Tetragonal HfTa3Cr8 from first principles

HfTa3Cr8 was built from TaCr2 (Fd-3m) by replacing 25% of the Ta by Nb in an ordered pattern, then replacing Nb by Hf.

Method
Structure relaxed by r2SCAN in our DFT code. Relaxed separately: the hybrid HSE06 (our DFT code), PBEsol (our DFT code) and the machine-learned potential PET-OMat-S.

Computing times, on virtual CPUs of a shared AMD EPYC server
Method | k-points | One run
r2SCAN (our DFT code) | 7×7×5 | 94 s on 1 CPU
r2SCAN (VASP) | 7×7×5 | not given
PBEsol (our DFT code) | 7×7×5 | 61 s on 1 CPU
r2SCAN (our DFT code, second run) | 7×7×5 | 70 s on 1 CPU
r2SCAN-L (VASP) | 7×7×5 | not given
HSE06 (our DFT code) | 7×7×5 | 90 s on 8 CPUs
PET-OMat-S | n/a | under 1 s on 1 CPU
One run is the wall time to compute the 12-atom cell from scratch, at fixed geometry with those k-points, plus any analysis of its bands, orbitals and charges, which differs between methods.

The properties listed below are for a state with no moment on Cr. HSE06 tends to make a metal's bands too wide and its moments too large, so a GGA is often nearer to measurement. The density of states is a broadened average over interpolated bands, and can be 20% or more from the value at the Fermi level itself.

Structure
The crystal is tetragonal (P-4m2). Its primitive cell in POSCAR format:
HfTa3Cr8
1.0
-3.4658 0 3.4658
-3.4658 0 -3.4658
0 -6.9301 0
Cr Hf Ta
8 1 3
Direct
0 0.7503 0.8732
0.5 0.2491 0.3766
0.2503 0.5 0.6268
0.7491 0 0.1234
0.7497 0.5 0.6268
0.2509 0 0.1234
0 0.2497 0.8732
0.5 0.7509 0.3766
0 0.5 0.25
0.5 0 0.75
0 0 0.5018
0.5 0.5 0.9982

Stability
At 0 K, r2SCAN finds no imaginary vibration at the zone centre. In r2SCAN it is unstable against its elements.

Properties
Property | r2SCAN | HSE06 | PBEsol | PET-OMat-S
Formation energy (eV/atom) | 0.061 | 0.607 | −0.120 | −0.133
Volume per atom (Å³) | 13.87 | 13.69 | 13.64 | 14.08
Bulk modulus (GPa) | n/a | 260 | 247 | 233
Density of states within 0.4 eV of E_F (states/eV per atom) | 0.79 | 0.48 | 0.90 | n/a
Shear modulus (GPa) | n/a | 83 | 88 | 85
Debye temperature from elasticity (K) | n/a | 376 | 387 | 381
Highest phonon at Γ (cm⁻¹) | 406 | 407 | 412 | 398

It has no band gap in r2SCAN, and the states at the Fermi level are mainly Cr d. It has none in HSE06 either.